Tetragonal Zn2Sc2Zr from first principles

This crystal was derived from Mg2Sc2Zr (I4/mmm) by replacing Mg by Zn.

Our DFT code relaxed the cell in r2SCAN, with our DFT code's soft PAW datasets, plane waves to 500 eV, Gaussian smearing of 0.1 eV. A copy was also relaxed with the hybrid HSE06 (our DFT code).

Computing times, on virtual CPUs of a shared AMD EPYC server
Method | k-points | One run
r2SCAN (our DFT code) | 11×11×11 | 49 s on 1 CPU
r2SCAN+SOC (our DFT code) | 11×11×11 | 1.7 min on 1 CPU
TM (VASP) | 11×11×11 | not given
HSE06 (our DFT code) | 9×9×9 | 40 s on 8 CPUs
One run is the wall time to compute the 5-atom cell from scratch, at fixed geometry with those k-points, plus any analysis of its bands, orbitals and charges, which differs between methods.

The plasma energy is the unscreened one, from the bands' slopes on the Fermi surface, which was sampled on a fine grid of its own, and not on the k-mesh. It is not the plasmon's energy, which is shifted by transitions between bands. Among metals that have been measured, Drude fits to optical data mostly come within 10% of such values for simple and noble metals. They are up to about 40% lower for transition metals and their compounds, and lower still for strongly correlated ones. The mean over directions is a root mean square. The resistivity is only the part that phonons cause in a perfect, ordered crystal, by the Boltzmann equation with harmonic phonons and no thermal expansion. In tests, half of 74 compounds measured 1.1 to 2 times r2SCAN's value, or 1.2 to 2.1 times PBEsol's, in part from their defects. A quarter measured more, carbides often several times as much, and a few about a third less than was computed. The mean over directions is the inverse of the mean conductivity, and is near a polycrystal's value. HSE06 tends to make a metal's bands too wide and its moments too large, so a GGA is often nearer to measurement.

data_Zn2Sc2Zr
_symmetry_space_group_name_H-M 'I4/mmm'
_symmetry_Int_Tables_number 139
_cell_length_a 3.15
_cell_length_b 3.15
_cell_length_c 19.917
_cell_angle_alpha 90
_cell_angle_beta 90
_cell_angle_gamma 90
loop_
_atom_site_label
_atom_site_fract_x
_atom_site_fract_y
_atom_site_fract_z
Zn1 0 0 0.215
Sc1 0 0 0.3827
Zr1 0 0 0

Property | r2SCAN | HSE06
Formation energy (eV/atom) | −0.177 | −0.176
Volume per atom (Å³) | 19.76 | 20.19
Resistivity from phonons at 300 K (mean over directions), in μΩ cm | 47.7 | n/a
Drude plasma energy (mean over directions), in eV | 3.53 | n/a

It has no band gap in r2SCAN, and the states at the Fermi level are mainly Sc d and Zr d. It has none in HSE06 either.

At 0 K, r2SCAN finds no imaginary vibration in a supercell of 320 atoms.